Relaxed structures: GdCuO2

In GdCuO2, one Gd atom in 8 was replaced by Ce or Eu. All runs used one cell of 32 atoms, in which the atoms and the lattice relaxed.

GdCuO2 (P63/mmc), spin-polarized, relaxed in PBEsol:
{"group": "P6_3/mmc", "cell": {"a": 3.59, "c": 11.247}, "sites": [["Cu", "2c", "1/3", "2/3", 0.25], ["Gd", "2a", 0, 0, 0], ["O", "4f", "1/3", "2/3", 0.0905]]}

Ce substituting for Gd in GdCuO2 (P63/mmc), 1 in 8, spin-polarized, relaxed in PBEsol:
{"group": "P-3m1", "cell": {"a": 7.217, "c": 11.232}, "sites": [["Ce", "1a", 0, 0, 0], ["Cu", "2d", "1/3", "2/3", 0.7497], ["Cu", "6i", 0.1661, 0.3322, 0.2506], ["Gd", "1b", 0, 0, 0.5], ["Gd", "3e", 0, 0.5, 0], ["Gd", "3f", 0, 0.5, 0.5], ["O", "2d", "1/3", "2/3", 0.59], ["O", "2d", "1/3", "2/3", 0.9095], ["O", "6i", 0.1667, 0.3334, 0.4102], ["O", "6i", 0.169, 0.338, 0.0907]]}

Eu substituting for Gd in GdCuO2 (P63/mmc), 1 in 8, spin-polarized, relaxed in PBEsol:
{"group": "P-3m1", "cell": {"a": 7.194, "c": 11.239}, "sites": [["Cu", "2d", "1/3", "2/3", 0.7494], ["Cu", "6i", 0.1667, 0.3334, 0.25], ["Eu", "1a", 0, 0, 0], ["Gd", "1b", 0, 0, 0.5], ["Gd", "3e", 0, 0.5, 0], ["Gd", "3f", 0, 0.5, 0.5], ["O", "2d", "1/3", "2/3", 0.5897], ["O", "2d", "1/3", "2/3", 0.9087], ["O", "6i", 0.1666, 0.3331, 0.4097], ["O", "6i", 0.1692, 0.3383, 0.0909]]}
